Crystal record: Y2Ag6Al (C2/m)

Y2Ag6Al was modelled from Y2Pt6Al (C2/m) by replacing Pt by Ag.

Structure relaxed by r2SCAN in the program VASP. Relaxed separately: PBEsol (VASP) and SG4 (VASP).

Computing times, on virtual CPUs of a shared Intel Xeon server
Method | k-points | One run
r2SCAN (VASP) | 7×7×5 | not given
r2SCAN (GPAW) | 7×7×5 | 5.7 min on 8 CPUs
PBEsol (VASP) | 7×7×5 | not given
SG4 (VASP) | 7×7×5 | not given
One run is the wall time to compute the 9-atom cell from scratch, at fixed geometry with those k-points, plus any analysis of its bands, orbitals and charges, which differs between methods.

SG4 is a GGA for solids, built on the semiclassical atom's expansion to fourth order. The density of states is a broadened average over interpolated bands, and can be 20% or more from the value at the Fermi level itself.

Monoclinic, C2/m (No. 12), with a = 9.862 Å, b = 5.855 Å, c = 6.455 Å, β = 102.6°
Al 2a (0, 0, 0)
Y 4i (0.348, 0, 0.134)
Ag 4i (0.128, 0, 0.693), 8j (0.126, 0.262, 0.332)

Property | r2SCAN | PBEsol | SG4
Formation energy (eV/atom) | −0.244 | −0.253 | −0.239
Volume per atom (Å³) | 20.21 | 19.56 | 19.62
Density of states at E_F (states/eV per atom) | 0.44 | 0.48 | 0.47

It has no band gap in r2SCAN, and the states at the Fermi level are mainly Y d and Ag p. The machine-learned potential MACE-MPA-0 has no result, as it relaxes the crystal to another structure.